Ru3Co3Pt2Ni2 (P4mm)

Ru3Co3Pt2Ni2 was derived from Fe3Co3Pt2Ni2 (P4mm; itself made from CoFe by substitution) by replacing Fe by Ru.

How was it computed?
VASP relaxed the cell in PBEsol, with PBE PAW potentials (Co, Ni, Ru_pv, Pt), a 500 eV cutoff, Gaussian smearing of 0.1 eV. That geometry also served for r2SCAN (VASP). A copy was also relaxed with the machine-learned potential MACE-MPA-0.

Computing times, on virtual CPUs of a shared Intel Xeon server
Method | k-points | One run
PBEsol (VASP) | 12×12×2 | 3.4 min on 16 CPUs
r2SCAN (VASP) | 12×12×2 | 19 min on 8 CPUs
MACE-MPA-0 | n/a | under 1 s on 1 CPU
One run is the wall time to compute the 10-atom cell from scratch, at fixed geometry with those k-points, plus any analysis of its bands, orbitals and charges, which differs between methods.

The cell's proportions changed by 25% as it relaxed. The density of states is a broadened average over interpolated bands, and can be 20% or more from the value at the Fermi level itself. The spins were started parallel, and another order may lie lower.

Where are the atoms?
The crystal is tetragonal (P4mm). Its primitive cell in extended XYZ format, in Å:
10
Lattice="2.6085 0 0 0 2.6085 0 0 0 17.9023" pbc="T T T"
Ru 0 0 7.247
Ru 0 0 10.757
Ru 0 0 14.265
Co 1.304 1.304 8.987
Co 1.304 1.304 12.492
Co 1.304 1.304 15.981
Ni 1.304 1.304 1.78
Ni 1.304 1.304 5.495
Pt 0 0 17.829
Pt 0 0 3.631

What does the calculation predict?
Property | PBEsol | MACE-MPA-0 | r2SCAN
Formation energy (eV/atom) | 0.068 | 0.075 | n/a
Spin moment per atom (μB) | 0.35 | n/a | 0.63
Volume per atom (Å³) | 12.18 | 12.82 | n/a
Bulk modulus (GPa) | n/a | 238 | n/a
Density of states at E_F (states/eV per atom) | 1.39 | n/a | 1.15

It has no band gap in PBEsol, and the states at the Fermi level are mainly Co d, Ru d and Ni d.

What is known of its stability?
At 0 K, MACE-MPA-0 finds no imaginary vibration at the zone centre. In PBEsol it is unstable against its elements.